Computed properties of Zn2Sn2C3 (R3m)

Zn2Sn2C3 was built from Cd2Sn2C3 (R3m; itself made from Al4C3 by substitution) by replacing Cd by Zn.

How was it computed?
PBEsol: plane-wave DFT (VASP), gave the structure
SevenNet-l3i5: machine-learned potential, relaxed for itself

Computing times, on virtual CPUs of a shared server
Method | k-points | One run
PBEsol (VASP) | 11×11×11 | 3 min on 2 CPUs
r2SCAN+rVV10 (VASP) | 11×11×11 | 12 min on 4 CPUs
SevenNet-l3i5 | n/a | under 1 s on 1 CPU
One run is the wall time to compute the 7-atom cell from scratch, at fixed geometry with those k-points, plus any analysis of its bands, orbitals and charges, which differs between methods.

A machine-learned potential finds that this structure, once disturbed, distorts and gains at least 123 meV per atom. The density of states is a broadened average over interpolated bands, and can be 20% or more from the value at the Fermi level itself. The formation energy's elemental references include diamond-cubic C.

What does the calculation predict?
Formation energy (eV/atom): PBEsol gives 0.876, SevenNet-l3i5 gives 0.798
Volume per atom (Å³): PBEsol gives 14.34, SevenNet-l3i5 gives 14.59
Density of states at E_F (states/eV per atom): PBEsol gives 0.14

It has no band gap in PBEsol.

What is known of its stability?
At 0 K, SevenNet-l3i5 finds it unstable, with imaginary vibration at the zone centre (down to 36i cm⁻¹). In PBEsol it is unstable against its elements.

Where are the atoms?
The crystal is trigonal, R3m (No. 160, hexagonal axes), with a = 3.530 Å, c = 27.904 Å. Its sites are C 3a (0, 0, 0.7843), 3a (0, 0, 0.2228), 3a (0, 0, 0.0024); Zn 3a (0, 0, 0.7138), 3a (0, 0, 0.1119); Sn 3a (0, 0, 0.3005), 3a (0, 0, 0.8613).